Relaxed structures: NiCuAl

In NiCuAl, every Cu atom was replaced by Co or Ag. Each began in the structure of NiCuAl, and the atoms and the lattice relaxed within its symmetry.

NiCuAl (Cmcm), relaxed in PBEsol (our DFT code):
{"group": "Cmcm", "cell": {"a": 3.134, "b": 11.699, "c": 3.805}, "sites": [["Al", "4c", 0, 0.4127, 0.75], ["Cu", "4c", 0, 0.2525, 0.25], ["Ni", "4c", 0, 0.0774, 0.75]]}

NiCuAl (Cmcm), relaxed in optB88-vdW (VASP):
{"group": "Cmcm", "cell": {"a": 3.172, "b": 11.848, "c": 3.846}, "sites": [["Al", "4c", 0, 0.413, 0.75], ["Cu", "4c", 0, 0.2525, 0.25], ["Ni", "4c", 0, 0.0765, 0.75]]}

NiCuAl (Cmcm), relaxed in AM05 (SIESTA):
{"group": "Cmcm", "cell": {"a": 3.12, "b": 11.73, "c": 3.813}, "sites": [["Al", "4c", 0, 0.4129, 0.75], ["Cu", "4c", 0, 0.2527, 0.25], ["Ni", "4c", 0, 0.0775, 0.75]]}

NiCoAl (Cmcm), spin-polarized, relaxed in r2SCAN (our DFT code):
{"group": "Cmcm", "cell": {"a": 2.956, "b": 11.972, "c": 3.894}, "sites": [["Al", "4c", 0, 0.415, 0.75], ["Co", "4c", 0, 0.2495, 0.25], ["Ni", "4c", 0, 0.0805, 0.75]]}

NiCoAl (Cmcm), spin-polarized, relaxed in HSE06 (our DFT code) (doubtful):
{"group": "Cmcm", "cell": {"a": 3.011, "b": 11.983, "c": 3.906}, "sites": [["Al", "4c", 0, 0.4155, 0.75], ["Co", "4c", 0, 0.2492, 0.25], ["Ni", "4c", 0, 0.0783, 0.75]]}

NiAgAl (Cmcm), relaxed in optB88-vdW (VASP) (doubtful: it relaxed to a cell whose proportions differ from the given one's by over 8%):
{"group": "Cmcm", "cell": {"a": 2.822, "b": 15.629, "c": 4.008}, "sites": [["Ag", "4c", 0, 0.2983, 0.25], ["Al", "4c", 0, 0.4226, 0.75], ["Ni", "4c", 0, 0.0538, 0.75]]}

NiAgAl (Cmcm), relaxed in r2SCAN (our DFT code) (doubtful: it relaxed to a cell whose proportions differ from the given one's by over 8%):
{"group": "Cmcm", "cell": {"a": 2.796, "b": 15.366, "c": 4.015}, "sites": [["Ag", "4c", 0, 0.2972, 0.25], ["Al", "4c", 0, 0.4233, 0.75], ["Ni", "4c", 0, 0.0545, 0.75]]}

NiAgAl (Cmcm), relaxed in HSE06 (our DFT code) (doubtful: it relaxed to a cell whose proportions differ from the given one's by over 8%):
{"group": "Cmcm", "cell": {"a": 2.833, "b": 15.202, "c": 4.039}, "sites": [["Ag", "4c", 0, 0.2959, 0.25], ["Al", "4c", 0, 0.4257, 0.75], ["Ni", "4c", 0, 0.0555, 0.75]]}

NiAgAl (Cmcm), relaxed in AM05 (SIESTA):
{"group": "Cmcm", "cell": {"a": 2.82, "b": 14.068, "c": 4.169}, "sites": [["Ag", "4c", 0, 0.2864, 0.25], ["Al", "4c", 0, 0.4121, 0.75], ["Ni", "4c", 0, 0.0547, 0.75]]}

NiAgAl (Cmcm), held on the lattice of NiCuAl, relaxed in PBEsol (our DFT code):
{"group": "Cmcm", "cell": {"a": 3.133, "b": 11.702, "c": 3.806}, "sites": [["Ag", "4c", 0, 0.2493, 0.25], ["Al", "4c", 0, 0.4217, 0.75], ["Ni", "4c", 0, 0.0715, 0.75]]}

NiAgAl (Cmcm), held on the lattice of NiCuAl, relaxed in r2SCAN (our DFT code):
{"group": "Cmcm", "cell": {"a": 3.066, "b": 11.838, "c": 3.86}, "sites": [["Ag", "4c", 0, 0.2486, 0.25], ["Al", "4c", 0, 0.4232, 0.75], ["Ni", "4c", 0, 0.0718, 0.75]]}

NiAgAl (Cmcm), held on the lattice of NiCuAl, relaxed in HSE06 (our DFT code):
{"group": "Cmcm", "cell": {"a": 3.078, "b": 11.925, "c": 3.872}, "sites": [["Ag", "4c", 0, 0.2461, 0.25], ["Al", "4c", 0, 0.4242, 0.75], ["Ni", "4c", 0, 0.0718, 0.75]]}
